Trigonal CsCdBiCl6 from first principles

CsCdBiCl6 was derived from TlCdSbCl6 (P312) by replacing Sb by Bi, then replacing Tl by Cs.

We optimised the atoms and lattice with plane-wave r2SCAN in our DFT code, keeping the symmetry. For comparison we relaxed it with the hybrid HSE06 (our DFT code), PBEsol (our DFT code) and r2SCAN+SOC (our DFT code).

Computing times, on virtual CPUs of a shared AMD EPYC server
Method | k-points | One run
r2SCAN (our DFT code) | 4×4×4 | 52 s on 1 CPU
PBEsol (our DFT code) | 4×4×4 | 27 s on 1 CPU
r2SCAN+SOC (our DFT code) | 4×4×4 | 1.9 min on 4 CPUs
DD-r2SCANH (VASP) | 3×3×2 | not given
HSE06 (our DFT code) | 3×3×3 | 52 s on 2 CPUs
One run is the wall time to compute the 9-atom cell from scratch, at fixed geometry with those k-points, plus any analysis of its bands, orbitals and charges, which differs between methods. One run of DD-r2SCANH (VASP) leaves out the run for its permittivity. Semilocal runs correct the energies, forces and stresses of HSE06 (our DFT code) for a coarse k-mesh, and a single run's time leaves them out.

The HSE06 k-mesh is coarse, which can put its gap about 0.05 eV off.

data_CsCdBiCl6
_symmetry_space_group_name_H-M 'P312'
_symmetry_Int_Tables_number 149
_cell_length_a 6.994
_cell_length_b 6.994
_cell_length_c 7.737
_cell_angle_alpha 90
_cell_angle_beta 90
_cell_angle_gamma 120
loop_
_atom_site_label
_atom_site_fract_x
_atom_site_fract_y
_atom_site_fract_z
Cl1 0.0089 0.3785 0.3011
Cd1 0.3333 0.6667 0.5
Bi1 0.6667 0.3333 0.5
Cs1 0 0 0

Cs has 6 Cl at 3.50 Å; Cd has 6 Cl at 2.65 Å; Bi has 6 Cl at 2.73 Å.

At 0 K, r2SCAN finds no imaginary vibration at the zone centre.

Property | r2SCAN | HSE06 | PBEsol | r2SCAN+SOC
Band gap (eV) | 4.50 | 5.01 | 4.00 | 3.34
Formation energy (eV/atom) | −1.521 | −1.396 | −1.344 | −1.471
Volume per atom (Å³) | 36.42 | 36.90 | 35.30 | 36.45
Mean static permittivity | 8.1 | n/a | 8.4 | n/a
Bulk modulus (GPa) | n/a | 13 | 14 | n/a
Harmonic-mean electron mass (m_e) | 1.276 | 1.143 | 1.134 | 2.408

In r2SCAN the gap is indirect; the valence edge is mainly Cl p; the conduction edge is mainly Bi p and Cl p. The hybrid DD-r2SCANH in the program VASP disagrees on the band gap, giving 6.68 eV.